Monoclinic TiPtSe4 from first principles

The starting structure is that of PtSe2 (P-3m1), with 1/2 of the Pt replaced by Ti in one ordered arrangement.

Method
We optimised the atoms and lattice with plane-wave PBE+D3(BJ) in VASP, keeping the symmetry. We then ran r2SCAN (VASP) on the result.

Computing times, on virtual CPUs of a shared server
Method | k-points | One run
PBE+D3(BJ) (VASP) | 10×7×10 | 3.4 min on 4 CPUs
r2SCAN (VASP) | 10×7×10 | 5.2 min on 8 CPUs
One run is the wall time to compute the 6-atom cell from scratch, at fixed geometry with those k-points, plus any analysis of its bands, orbitals and charges, which differs between methods.

A machine-learned potential finds that this structure, once disturbed, distorts and gains at least 32 meV per atom. The density of states is a broadened average over interpolated bands, and can be 20% or more from the value at the Fermi level itself. The orbitals' densities at the program's own Fermi level add up to more than the PBE+D3(BJ) density of states. Two such values in three are over 10% too low, and some by half.

Properties
Property | PBE+D3(BJ) | r2SCAN
Formation energy (eV/atom) | −0.651 | n/a
Volume per atom (Å³) | 20.79 | n/a
Density of states at E_F (states/eV per atom) | 0.29 | 0.18

It has no band gap in PBE+D3(BJ), and the states at the Fermi level are mainly Se p, Ti d and Pt d. The tight-binding model GFN1-xTB has no result, as it relaxes the crystal to another structure.

Structure
The crystal is monoclinic (C2/m). Its primitive cell in extended XYZ format, in Å:
6
Lattice="0 3.6174 0 -3.0122 0 5.2754 3.4996 -1.8087 5.3192" pbc="T T T"
Ti -1.506 1.809 2.638
Se 1.169 1.809 6.353
Se -0.681 0 4.241
Se -0.331 0 9.02
Se 0.818 1.809 1.575
Pt 0 0 0